Orthorhombic RhAuGe2 from first principles

RhAuGe2 was built from IrAuGe2 (Pmn21; itself made from PtSi by substitution) by replacing Ir by Rh.

Method
We optimised the atoms and lattice with plane-wave PBE in Quantum ESPRESSO, keeping the symmetry. For comparison we relaxed it with the machine-learned potential PET-OMAD-S and PBEsol (VASP).

Computing times, on virtual CPUs of a shared server
Method | k-points | One run
PBE (Quantum ESPRESSO) | 10×6×6 | 2.4 min on 8 CPUs
PBEsol (VASP) | 10×6×6 | not given
PET-OMAD-S | n/a | under 1 s on 1 CPU
One run is the wall time to compute the 8-atom cell from scratch, at fixed geometry with those k-points, plus any analysis of its bands, orbitals and charges, which differs between methods.

The density of states is a broadened average over interpolated bands, and can be 20% or more from the value at the Fermi level itself.

Structure
The crystal is orthorhombic (Pmn21). Its primitive cell in extended XYZ format, in Å:
8
Lattice="3.7173 0 0 0 5.8396 0 0 0 6.2883" pbc="T T T"
Ge 1.859 0.459 5.737
Ge 0 2.601 0.525
Ge 1.859 3.239 3.669
Ge 0 5.381 2.592
Rh 0 1.431 4.349
Rh 1.859 4.409 1.204
Au 1.859 1.392 1.966
Au 0 4.448 5.111

Properties
Formation energy (eV/atom): PBE gives −0.232, PET-OMAD-S gives −0.283, PBEsol gives −0.283
Volume per atom (Å³): PBE gives 17.06, PET-OMAD-S gives 16.25, PBEsol gives 16.36
Bulk modulus (GPa): PET-OMAD-S gives 142
Density of states at E_F (states/eV per atom): PBE gives 0.31, PBEsol gives 0.29

It has no band gap in PBE.

Stability
At 0 K, PET-OMAD-S finds no imaginary vibration in a supercell of 64 atoms.